Computed properties of Hf3Ti3N4O6 (Cm)

The starting structure is that of Ti3N2O3 (Cm), with half of the Ti replaced by Hf in one ordered arrangement.

Method
The geometry is from r2SCAN (VASP, 520 eV cutoff) under symmetry constraints. Values from PBEsol (VASP) and the machine-learned potential SevenNet-l3i5+D3(BJ) follow a separate relaxation.

Computing times, on virtual CPUs of a shared server
Method | k-points | One run
r2SCAN (VASP) | 7×7×3 | not given
r2SCAN (GPAW) | 7×7×3 | 28 min on 8 CPUs
PBEsol (VASP) | 7×7×3 | not given
LAK (VASP) | 7×7×3 | not given
SevenNet-l3i5+D3(BJ) | n/a | 1 s on 1 CPU
One run is the wall time to compute the 16-atom cell from scratch, at fixed geometry with those k-points, plus any analysis of its bands, orbitals and charges, which differs between methods.

Structure
The crystal is monoclinic, Cm (No. 8), with a = 10.089 Å, b = 3.917 Å, c = 10.241 Å, β = 90.4°. Its sites are N 2a (0.3061, 0, 0.4300), 2a (0.3125, 0, 0.0766), 2a (0.2466, 0, 0.7467), 2a (0.7051, 0, 0.9236); O 2a (0.0406, 0, 0.1142), 2a (0.0353, 0, 0.3819), 2a (0.9451, 0, 0.6136), 2a (0.9514, 0, 0.8798), 2a (0.6905, 0, 0.5743), 2a (0.7569, 0, 0.2523); Ti 2a (0.8053, 0, 0.7596), 2a (0.8587, 0, 0.0529), 2a (0.8625, 0, 0.4431); Hf 2a (0.1425, 0, 0.5675), 2a (0.1464, 0, 0.9353), 2a (0.1947, 0, 0.2486).

Properties
Band gap (eV): r2SCAN gives 2.27, PBEsol gives 1.91
Formation energy (eV/atom): r2SCAN gives −2.853, PBEsol gives −2.659, SevenNet-l3i5+D3(BJ) gives −2.588
Volume per atom (Å³): r2SCAN gives 12.65, PBEsol gives 12.51, SevenNet-l3i5+D3(BJ) gives 12.71
Harmonic-mean electron mass (m_e): r2SCAN gives 1.137, PBEsol gives 0.978
Harmonic-mean hole mass (m_e): r2SCAN gives 1.51, PBEsol gives 1.53

In r2SCAN the gap is indirect; the conduction edge is mainly Ti d.